Relaxed structures: BaSrGa2Al2

In BaSrGa2Al2, a fraction x of the Ga atoms was replaced by In. Every composition used one cell of 12 atoms with 4 of these sites, and the atoms and the lattice relaxed.

BaSrGa2Al2 (P4mm), relaxed in HSE12:
{"group": "P4mm", "cell": {"a": 4.455, "c": 8.038}, "sites": [["Al", "2c", 0, 0.5, 0.6712], ["Ba", "1b", 0.5, 0.5, 0.0005], ["Ga", "1a", 0, 0, 0.867], ["Ga", "1b", 0.5, 0.5, 0.4733], ["Sr", "1a", 0, 0, 0.3598]]}

Ba2Sr2InGa3Al4 (I4mm), relaxed in HSE06:
{"group": "I4mm", "cell": {"a": 6.405, "c": 16.13}, "sites": [["Al", "8c", 0.2403, 0.2403, 0.8372], ["Ba", "2a", 0, 0, 0.0011], ["Ba", "2a", 0, 0, 0.4963], ["Ga", "2a", 0, 0, 0.7347], ["Ga", "4b", 0, 0.5, 0.4343], ["In", "2a", 0, 0, 0.2347], ["Sr", "4b", 0, 0.5, 0.1794]]}

BaSrInGaAl2 (Imm2), relaxed in PBEsol:
{"group": "Imm2", "cell": {"a": 6.442, "b": 6.477, "c": 15.742}, "sites": [["Al", "8e", 0.2473, 0.2728, 0.6643], ["Ba", "2a", 0, 0, 0.5023], ["Ba", "2a", 0, 0, 0.998], ["Ga", "2a", 0, 0, 0.2673], ["Ga", "2b", 0, 0.5, 0.5599], ["In", "2a", 0, 0, 0.7667], ["In", "2b", 0, 0.5, 0.0637], ["Sr", "2b", 0, 0.5, 0.3158], ["Sr", "2b", 0, 0.5, 0.8259]]}

BaSrInGaAl2 (Imm2), relaxed in HSE06:
{"group": "Imm2", "cell": {"a": 6.501, "b": 6.532, "c": 16.089}, "sites": [["Al", "8e", 0.2475, 0.2725, 0.6644], ["Ba", "2a", 0, 0, 0.5031], ["Ba", "2a", 0, 0, 0.9986], ["Ga", "2a", 0, 0, 0.2661], ["Ga", "2b", 0, 0.5, 0.5617], ["In", "2a", 0, 0, 0.7656], ["In", "2b", 0, 0.5, 0.065], ["Sr", "2b", 0, 0.5, 0.3148], ["Sr", "2b", 0, 0.5, 0.8246]]}

BaSrInGaAl2 (Imm2), relaxed in HSE12:
{"group": "Imm2", "cell": {"a": 6.491, "b": 6.522, "c": 16.089}, "sites": [["Al", "8e", 0.2477, 0.272, 0.6644], ["Ba", "2a", 0, 0, 0.5031], ["Ba", "2a", 0, 0, 0.9987], ["Ga", "2a", 0, 0, 0.266], ["Ga", "2b", 0, 0.5, 0.5619], ["In", "2a", 0, 0, 0.7655], ["In", "2b", 0, 0.5, 0.065], ["Sr", "2b", 0, 0.5, 0.3149], ["Sr", "2b", 0, 0.5, 0.8244]]}

Ba2Sr2In3GaAl4 (I4mm), relaxed in PBEsol:
{"group": "I4mm", "cell": {"a": 6.586, "c": 15.629}, "sites": [["Al", "8c", 0.2367, 0.2367, 0.8338], ["Ba", "2a", 0, 0, 0.0027], ["Ba", "2a", 0, 0, 0.4956], ["Ga", "2a", 0, 0, 0.7314], ["In", "2a", 0, 0, 0.2354], ["In", "4b", 0, 0.5, 0.441], ["Sr", "4b", 0, 0.5, 0.1803]]}

Ba2Sr2In3GaAl4 (I4mm), relaxed in HSE06:
{"group": "I4mm", "cell": {"a": 6.623, "c": 16.039}, "sites": [["Al", "8c", 0.237, 0.237, 0.834], ["Ba", "2a", 0, 0, 0.0026], ["Ba", "2a", 0, 0, 0.4956], ["Ga", "2a", 0, 0, 0.7322], ["In", "2a", 0, 0, 0.2358], ["In", "4b", 0, 0.5, 0.4397], ["Sr", "4b", 0, 0.5, 0.1806]]}

BaSrIn2Al2 (P4mm), relaxed in r2SCAN:
{"group": "P4mm", "cell": {"a": 4.744, "c": 8.034}, "sites": [["Al", "2c", 0, 0.5, 0.671], ["Ba", "1a", 0, 0, 0.9961], ["In", "1a", 0, 0, 0.4631], ["In", "1b", 0.5, 0.5, 0.879], ["Sr", "1b", 0.5, 0.5, 0.3629]]}

BaSrIn2Al2 (P4mm), relaxed in PBEsol:
{"group": "P4mm", "cell": {"a": 4.724, "c": 7.826}, "sites": [["Al", "2c", 0, 0.5, 0.6714], ["Ba", "1a", 0, 0, 0.9937], ["In", "1a", 0, 0, 0.4618], ["In", "1b", 0.5, 0.5, 0.8824], ["Sr", "1b", 0.5, 0.5, 0.3623]]}

BaSrIn2Al2 (P4mm), relaxed in HSE06:
{"group": "P4mm", "cell": {"a": 4.758, "c": 8.009}, "sites": [["Al", "2c", 0, 0.5, 0.6715], ["Ba", "1a", 0, 0, 0.9935], ["In", "1a", 0, 0, 0.4639], ["In", "1b", 0.5, 0.5, 0.8799], ["Sr", "1b", 0.5, 0.5, 0.3628]]}

BaSrIn2Al2 (P4mm), relaxed in HSE12:
{"group": "P4mm", "cell": {"a": 4.729, "c": 8.061}, "sites": [["Al", "2c", 0, 0.5, 0.6715], ["Ba", "1b", 0.5, 0.5, 0.9949], ["In", "1a", 0, 0, 0.8804], ["In", "1b", 0.5, 0.5, 0.4632], ["Sr", "1a", 0, 0, 0.3616]]}
